CaSnNP (R3m)

CaSnNP was built from CaHfNP (R3m; itself made from ScN by substitution) by replacing Hf by Sn.

We optimised the atoms and lattice with plane-wave PBE in VASP, keeping the symmetry. For comparison we relaxed it with the machine-learned potential PET-OMAD-S.

Computing times, on virtual CPUs of a shared server
Method | k-points | One run
PBE (VASP) | 11×11×11 | 4.3 min on 1 CPU
PET-OMAD-S | n/a | under 1 s on 1 CPU
One run is the wall time to compute the 4-atom cell from scratch, at fixed geometry with those k-points, plus any analysis of its bands, orbitals and charges, which differs between methods.

A machine-learned potential finds that this structure, once disturbed, distorts and gains at least 35 meV per atom. The density of states is a broadened average over interpolated bands, and can be 20% or more from the value at the Fermi level itself. The formation energy's elemental references include orthorhombic P.

The crystal is trigonal (R3m). Its primitive cell in fractional coordinates:
a, b, c = 3.664, 3.664, 6.555 Å; α, β, γ = 106.23°, 106.23°, 60°
N 0.7472 0.7472 0.2415
P 0.2626 0.2626 0.7879
Ca 0.4819 0.4819 0.4458
Sn 0.0083 0.0083 0.0248

Formation energy (eV/atom): PBE gives −0.284, PET-OMAD-S gives −0.389
Volume per atom (Å³): PBE gives 18.04, PET-OMAD-S gives 17.11
Density of states at E_F (states/eV per atom): PBE gives 0.10

It has no band gap in PBE.

At 0 K, PET-OMAD-S finds it unstable against strain.